Relaxed structures: FeNiB2

Biaxial strain was applied to FeNiB2 in the (001) plane. Positive strain is tensile. Indices refer to the conventional cell of the ordered crystal (Pmn21). The atoms and the rest of the lattice relaxed, so that the only stress is the imposed one.

FeNiB2 (Pmn21), -1% biaxial strain in the (001) plane, relaxed in PBEsol (VASP):
{"group": "Pmn2_1", "cell": {"a": 3.04, "b": 5.045, "c": 3.964}, "sites": [["B", "2a", 0, 0.2041, 0.6215], ["B", "2a", 0, 0.7256, 0.8742], ["Fe", "2a", 0, 0.072, 0.1303], ["Ni", "2a", 0, 0.5756, 0.374]]}

FeNiB2 (Pmn21), +1% biaxial strain in the (001) plane, relaxed in PBEsol (VASP):
{"group": "Pmn2_1", "cell": {"a": 3.101, "b": 5.147, "c": 3.9}, "sites": [["B", "2a", 0, 0.2039, 0.6217], ["B", "2a", 0, 0.7276, 0.8737], ["Fe", "2a", 0, 0.0701, 0.1285], ["Ni", "2a", 0, 0.5742, 0.3761]]}

FeNiB2 (Pmn21), +2% biaxial strain in the (001) plane, relaxed in PBEsol (VASP):
{"group": "Pmn2_1", "cell": {"a": 3.132, "b": 5.198, "c": 3.871}, "sites": [["B", "2a", 0, 0.2039, 0.6217], ["B", "2a", 0, 0.7288, 0.8735], ["Fe", "2a", 0, 0.0693, 0.1276], ["Ni", "2a", 0, 0.5736, 0.3772]]}

FeNiB2 (Pmn21), +2% biaxial strain in the (001) plane, other dimensions held, relaxed in PBEsol (VASP):
{"group": "Pmn2_1", "cell": {"a": 3.132, "b": 5.198, "c": 3.931}, "sites": [["B", "2a", 0, 0.2034, 0.6206], ["B", "2a", 0, 0.7287, 0.8743], ["Fe", "2a", 0, 0.0695, 0.1284], ["Ni", "2a", 0, 0.5742, 0.3767]]}
